Relaxed structures: NaBiS2

In NaBiS2, every Na atom was replaced by Li or Cu. Each began in the structure of NaBiS2, and the atoms and the lattice relaxed within its symmetry.

LiBiS2 (P4/mmm), unstable to distortion according to a learned potential, relaxed in PBE (Quantum ESPRESSO):
{"group": "P4/mmm", "cell": {"a": 4.006, "c": 5.449}, "sites": [["Bi", "1d", 0.5, 0.5, 0.5], ["Li", "1a", 0, 0, 0], ["S", "1b", 0, 0, 0.5], ["S", "1c", 0.5, 0.5, 0]]}

CuBiS2 (P4/mmm), unstable to distortion according to a learned potential, relaxed in PBE (Quantum ESPRESSO):
{"group": "P4/mmm", "cell": {"a": 3.949, "c": 5.406}, "sites": [["Bi", "1d", 0.5, 0.5, 0.5], ["Cu", "1a", 0, 0, 0], ["S", "1b", 0, 0, 0.5], ["S", "1c", 0.5, 0.5, 0]]}

CuBiS2 (P4/mmm), held on the lattice of NaBiS2, relaxed in PBE (Quantum ESPRESSO):
{"group": "P4/mmm", "cell": {"a": 4.095, "c": 5.563}, "sites": [["Bi", "1d", 0.5, 0.5, 0.5], ["Cu", "1a", 0, 0, 0], ["S", "1b", 0, 0, 0.5], ["S", "1c", 0.5, 0.5, 0]]}
